Relaxed structures: MgAl2C2

In MgAl2C2, every Al atom was replaced by B or Sc. Each began in the structure of MgAl2C2, and the atoms and the lattice relaxed within its symmetry.

MgAl2C2 (P-3m1), relaxed in PBE+D3 (CP2K):
{"group": "P-3m1", "cell": {"a": 3.362, "c": 5.795}, "sites": [["Al", "2d", "1/3", "2/3", 0.6484], ["C", "2d", "1/3", "2/3", 0.2726], ["Mg", "1a", 0, 0, 0]]}

MgB2C2 (P-3m1), relaxed in PBEsol (Quantum ESPRESSO):
{"group": "P-3m1", "cell": {"a": 2.817, "c": 5.341}, "sites": [["B", "2d", "1/3", "2/3", 0.6387], ["C", "2d", "1/3", "2/3", 0.2956], ["Mg", "1a", 0, 0, 0]]}

MgB2C2 (P-3m1), relaxed in r2SCAN (VASP):
{"group": "P-3m1", "cell": {"a": 2.819, "c": 5.346}, "sites": [["B", "2d", "1/3", "2/3", 0.6399], ["C", "2d", "1/3", "2/3", 0.2939], ["Mg", "1a", 0, 0, 0]]}

MgB2C2 (P-3m1), relaxed in PBE+D3 (CP2K):
{"group": "P-3m1", "cell": {"a": 2.82, "c": 5.357}, "sites": [["B", "2d", "1/3", "2/3", 0.6375], ["C", "2d", "1/3", "2/3", 0.2966], ["Mg", "1a", 0, 0, 0]]}

MgSc2C2 (P-3m1), unstable to distortion according to a learned potential, relaxed in PBEsol (Quantum ESPRESSO):
{"group": "P-3m1", "cell": {"a": 3.942, "c": 4.852}, "sites": [["C", "2d", "1/3", "2/3", 0.2297], ["Mg", "1a", 0, 0, 0], ["Sc", "2d", "1/3", "2/3", 0.7117]]}
